Relaxed structures from a DFT study of interstitial Fe in Ga2O3 (C2/m)

They can include metastable forms and reference structures, such as a clean host or a free molecule. Learned potentials proposed many of the starting structures, and made any amorphous part.

A periodic cell (FeGa32O48, charge +3, net moment 5 μB), relaxed in DD-RSH-CAM:
81
Lattice="7.5168 1.5199 -5.6385 -6.1282 7.5993 -0.0024 4.7396 7.5993 5.6432" pbc="T T T"
O 3.453 6.138 -5.3
Ga 5.302 3.054 -4.645
Ga 5.288 6.127 -4.601
O 7.177 3.035 -4.292
O 1.085 7.568 -4.266
Ga 2.003 9.103 -4.052
Ga 8.116 4.568 -4.028
Ga 2.119 6.069 -4.004
O 4.908 1.529 -3.502
O 4.895 4.576 -3.498
O 4.997 7.644 -3.428
O 2.504 6.098 -2.207
O 8.726 7.506 -2.238
O 2.554 9.286 -2.233
Ga 3.866 10.64 -2.21
O 2.549 11.99 -2.214
O 2.634 3.077 -2.006
Ga 5.288 4.633 -1.722
Ga -0.66 6.11 -1.654
Ga 5.494 7.623 -1.665
Ga -0.835 9.086 -1.723
O 0.067 10.66 -1.471
O 0.301 4.575 -1.381
O 6.431 6.046 -1.424
O 0.304 7.666 -1.419
O 6.558 9.075 -1.371
O 6.543 12.203 -1.38
Ga 8.458 9.032 -1.141
Ga 8.329 6.079 -1.015
Ga 2.202 7.596 -1.03
Ga 2.178 1.524 -0.938
Ga 2.174 4.62 -0.947
Ga 1.706 10.645 -0.761
O -2.026 6.125 -0.38
O 4.088 7.694 -0.399
O 10.233 9.125 -0.382
O 4.236 10.642 -0.395
Fe 6.171 10.638 -0.446
O 4.103 13.596 -0.377
O 4.069 4.635 -0.328
O -2.053 9.11 -0.342
O 8.208 7.559 0.343
O 2.023 3.067 0.439
O 2.046 6.124 0.376
O -4.109 7.621 0.379
O 1.997 9.161 0.366
O 8.071 10.652 0.37
O 2.005 12.148 0.351
Ga -2.159 7.592 1.007
Ga -2.163 10.683 1.008
Ga 3.927 15.191 1.036
Ga 3.947 6.102 1.069
Ga 3.916 9.114 1.063
Ga 3.933 12.2 1.083
O 5.854 6.171 1.335
O 5.935 9.268 1.289
O -0.236 10.676 1.295
O 5.936 12.064 1.3
O -0.325 4.575 1.375
O -0.27 7.595 1.369
Ga 6.862 7.67 1.641
Ga 0.69 6.074 1.651
Ga 0.631 9.123 1.731
Ga 0.643 12.24 1.677
Ga 7.02 10.667 1.936
O -2.467 9.139 2.144
O 3.681 4.563 2.213
O 3.645 7.634 2.194
O 3.639 10.658 2.158
O 3.647 13.682 2.205
O 1.197 12.245 3.396
O 1.117 15.276 3.43
O 1.192 9.13 3.454
Ga 4.088 7.622 3.973
Ga 4.052 10.664 3.958
Ga -2.028 12.155 3.99
O 5.042 9.159 4.254
O -1.086 13.7 4.277
Ga 0.922 10.748 4.517
Ga 0.824 13.735 4.576
O 2.704 10.647 5.253
